Orthorhombic NaLiH2S2 from first principles

This crystal was built from NaAgH2S2 (Pma2; itself made from NaOH by substitution) by replacing Ag by Li.

Method
PBE: plane-wave DFT (GPAW), gave the structure
PET-OMat-S: machine-learned potential, relaxed for itself

Computing times, on virtual CPUs of a shared server
Method | k-points | One run
PBE (GPAW) | 3×4×4 | 67 s on 2 CPUs
PET-OMat-S | n/a | under 1 s on 1 CPU
One run is the wall time to compute the 12-atom cell from scratch, at fixed geometry with those k-points, plus any analysis of its bands, orbitals and charges, which differs between methods.

The formation energy's elemental references include the S8 molecule.

Structure
The crystal is orthorhombic (Pccm). Its primitive cell in extended XYZ format, in Å:
12
Lattice="6.7378 0 0 0 6.2843 0 0 0 5.5025" pbc="T T T"
H 5.053 0.922 2.138
H 1.684 0.922 2.448
H 1.684 5.363 2.138
H 5.053 5.363 2.448
Na 0 0 5.044
Na 3.369 0 5.044
S 5.053 1.713 1.037
S 1.684 1.713 3.549
S 1.684 4.572 1.037
S 5.053 4.572 3.549
Li 3.369 3.142 2.293
Li 0 3.142 2.293

Li has 4 S at 2.54 Å.

Stability
At 0 K, PET-OMat-S finds it unstable against strain.

Properties
Property | PBE | PET-OMat-S
Band gap (eV) | 3.37 | n/a
Formation energy (eV/atom) | −0.724 | −0.740
Volume per atom (Å³) | 19.42 | 19.30
Harmonic-mean electron mass (m_e) | 0.441 | n/a
Harmonic-mean hole mass (m_e) | 1.27 | n/a

In PBE the gap is direct; the valence edge is mainly S p.